Relaxed structures: W2Ir3Co3

One point defect at a time was put into W2Ir3Co3: Ir-on-Co antisite; W vacancy (site 1 of 2). The perfect cell has 24 atoms. Its lattice was held, and the atoms relaxed.

A neutral Ir-on-Co antisite in W2Ir3Co3 (P-6m2), 24-atom cell, spin-polarized, relaxed in PBEsol:
24
Lattice="5.349 0 4.1837 -2.6745 4.6324 4.1837 -2.6745 -4.6324 4.1837" pbc="T T T"
Ir 1.377 0.772 2.123
Ir -1.348 -2.31 4.184
Co 1.35 -2.303 4.178
W 0.014 0.029 4.189
Co 2.681 -0.022 4.182
Co -1.315 2.321 4.186
W 2.653 -1.532 6.234
Ir -3.974 0.771 6.242
Ir -2.654 3.054 6.244
Ir 1.304 -3.843 6.281
Ir 0.02 -1.576 6.309
W -2.696 -1.531 6.317
Ir -1.369 0.792 6.27
Ir 1.376 0.795 6.278
Ir 3.98 0.79 6.276
Ir 2.674 3.043 6.273
W -0.001 3.089 6.276
Co -1.354 -2.298 8.375
Co 1.352 -2.304 8.371
Co -2.68 -0.018 8.373
W -0.01 0.006 8.367
Co 2.672 -0.019 8.364
Co 1.313 2.321 8.36
W 2.657 4.606 8.362

A neutral Ir-on-Co antisite in W2Ir3Co3 (P-6m2), 24-atom cell, spin-polarized, relaxed in r2SCAN (doubtful):
24
Lattice="5.3679 0 4.256 -2.684 4.6488 4.256 -2.684 -4.6488 4.256" pbc="T T T"
Ir 1.373 0.769 2.152
Co 2.687 -0.011 4.249
Ir -1.35 -2.32 4.256
Co 1.35 -2.313 4.252
W 0.017 0.025 4.259
Co -1.331 2.328 4.263
Ir 1.327 -3.868 6.385
Ir 0.025 -1.57 6.409
W -2.701 -1.541 6.411
W 2.668 -1.539 6.357
Ir -3.996 0.763 6.359
Ir -1.355 0.785 6.383
Ir 1.369 0.79 6.386
Ir 4.005 0.787 6.384
Ir -2.664 3.075 6.36
W 0.001 3.099 6.384
Ir 2.684 3.068 6.382
Co -1.363 -2.304 8.514
Co 1.34 -2.313 8.509
Co -2.69 -0.013 8.516
W -0.003 0.002 8.512
Co 2.673 -0.004 8.515
Co 1.314 2.332 8.51
W 2.671 4.622 8.509

A neutral W vacancy (site 1 of 2) in W2Ir3Co3 (P-6m2), 24-atom cell, spin-polarized, relaxed in PBEsol:
{"group": "R32", "cell": {"a": 9.265, "c": 12.551}, "sites": [["Co", "9d", 0, 0.5026, 0], ["Co", "18f", 0.0036, 0.4995, 0.3343], ["Ir", "9e", 0, 0.8288, 0.5], ["Ir", "18f", 0.0006, 0.8313, 0.1645], ["W", "6c", 0, 0, 0.33], ["W", "9e", 0, 0.3342, 0.5]]}

A neutral W vacancy (site 1 of 2) in W2Ir3Co3 (P-6m2), 24-atom cell, spin-polarized, relaxed in r2SCAN (doubtful):
{"group": "R32", "cell": {"a": 9.298, "c": 12.768}, "sites": [["Co", "9d", 0, 0.5074, 0], ["Co", "18f", 0.0021, 0.4983, 0.3355], ["Ir", "9e", 0, 0.8309, 0.5], ["Ir", "18f", 0.0009, 0.8337, 0.1652], ["W", "6c", 0, 0, 0.3316], ["W", "9e", 0, 0.3338, 0.5]]}
